Relaxed structures: SrCaSn

In SrCaSn, a fraction x of the Sn atoms was replaced by Ge. Every composition used one cell of 12 atoms with 4 of these sites, and the atoms and the lattice relaxed.

SrCaGe (Pnma), relaxed in PBEsol (GPAW):
{"group": "Pnma", "cell": {"a": 8.03, "b": 4.919, "c": 9.059}, "sites": [["Ca", "4c", 0.1486, 0.25, 0.926], ["Ge", "4c", 0.2327, 0.75, 0.1056], ["Sr", "4c", 0.0216, 0.25, 0.3203]]}
